Computed properties of YSc6GaN8 (Pm)

YSc6GaN8 was derived from YSc6InN8 (Pm; itself made from ScN by substitution) by replacing In by Ga.

Method
Structure relaxed by LDA in the program VASP. Also run on that structure: the hybrid HSE06 (VASP) and LAK (VASP). Relaxed separately: the machine-learned potential SevenNet-l3i5.

Computing times, on virtual CPUs of a shared server
Method | k-points | One run
LDA (VASP) | 4×8×3 | 2.7 min on 6 CPUs
LAK (VASP) | 4×8×3 | 5.6 min on 12 CPUs
HSE06 (VASP) | 2×4×2 | 16 min on 16 CPUs
SevenNet-l3i5 | n/a | 1 s on 1 CPU
One run is the wall time to compute the 16-atom cell from scratch, at fixed geometry with those k-points, plus any analysis of its bands, orbitals and charges, which differs between methods.

Properties
Property | Method and value
Band gap (eV) | LDA gives 0.05, HSE06 gives 1.09, LAK gives 0.71
Formation energy (eV/atom) | LDA gives −1.988, SevenNet-l3i5 gives −1.646
Volume per atom (Å³) | LDA gives 11.17, SevenNet-l3i5 gives 11.81
Bulk modulus (GPa) | SevenNet-l3i5 gives 187

The LDA gap is so narrow that the bands may be crossed or inverted.

Stability
At 0 K, SevenNet-l3i5 finds no imaginary vibration in a supercell of 32 atoms.

Structure
The crystal is monoclinic, Pm (No. 6), with a = 6.291 Å, b = 3.158 Å, c = 8.995 Å, β = 90.4°. Its sites are N 1a (0.985, 0, 0.263), 1b (0.747, 1/2, 0.506), 1a (0.000, 0, 0.752), 1a (0.503, 0, 0.753), 1b (0.761, 1/2, 0.998), 1b (0.247, 1/2, 0.991), 1a (0.511, 0, 0.249), 1b (0.250, 1/2, 0.509); Sc 1b (0.749, 1/2, 0.251), 1a (0.997, 0, 0.504), 1a (0.501, 0, 0.503), 1b (0.751, 1/2, 0.749), 1b (0.250, 1/2, 0.750), 1a (0.508, 0, 0.995); Y 1b (0.242, 1/2, 0.244); Ga 1a (0.997, 0, 0.983). Y has 6 N at 2.27 to 2.38 Å; Sc has 6 N at 2.17 to 2.30 Å; Ga has 6 N at 2.07 to 2.52 Å.